Relaxed structures: InGa2Al3N6

One point defect at a time was put into InGa2Al3N6: In-on-Al antisite (site 1 of 3); Ga vacancy (site 1 of 2). The perfect cell has 36 atoms. Its lattice was held, and the atoms relaxed.

A neutral In-on-Al antisite (site 1 of 3) in InGa2Al3N6 (P3m1), 36-atom cell, relaxed in PBEsol (VASP):
{"group": "P31m", "cell": {"a": 5.543, "c": 15.633}, "sites": [["Al", "1a", 0, 0, 0.8244], ["Al", "2b", "1/3", "2/3", 0.5093], ["Al", "2b", "1/3", "2/3", 0.8277], ["Al", "3c", 0, 0.6628, 0.6707], ["Ga", "3c", 0, 0.6589, 0.3445], ["Ga", "3c", 0, 0.669, 0.9869], ["In", "1a", 0, 0, 0.1709], ["In", "1a", 0, 0, 0.5066], ["In", "2b", "1/3", "2/3", 0.1649], ["N", "1a", 0, 0, 0.3105], ["N", "1a", 0, 0, 0.6426], ["N", "1a", 0, 0, 0.9453], ["N", "2b", "1/3", "2/3", 0.3026], ["N", "2b", "1/3", "2/3", 0.6311], ["N", "2b", "1/3", "2/3", 0.948], ["N", "3c", 0, 0.6321, 0.4683], ["N", "3c", 0, 0.663, 0.7909], ["N", "3c", 0, 0.6714, 0.1094]]}

A neutral Ga vacancy (site 1 of 2) in InGa2Al3N6 (P3m1), 36-atom cell, spin-polarized, relaxed in PBEsol (VASP):
{"group": "P31m", "cell": {"a": 5.543, "c": 15.633}, "sites": [["Al", "1a", 0, 0, 0.6644], ["Al", "2b", "1/3", "2/3", 0.6668], ["Al", "3c", 0, 0.3323, 0.8229], ["Al", "3c", 0, 0.3342, 0.5092], ["Ga", "1a", 0, 0, 0.9855], ["Ga", "2b", "1/3", "2/3", 0.3511], ["Ga", "2b", "1/3", "2/3", 0.985], ["In", "3c", 0, 0.3335, 0.1709], ["N", "1a", 0, 0, 0.1097], ["N", "1a", 0, 0, 0.4874], ["N", "1a", 0, 0, 0.7869], ["N", "2b", "1/3", "2/3", 0.1081], ["N", "2b", "1/3", "2/3", 0.475], ["N", "2b", "1/3", "2/3", 0.7883], ["N", "3c", 0, 0.3327, 0.9449], ["N", "3c", 0, 0.3359, 0.6317], ["N", "3c", 0, 0.3727, 0.3037]]}
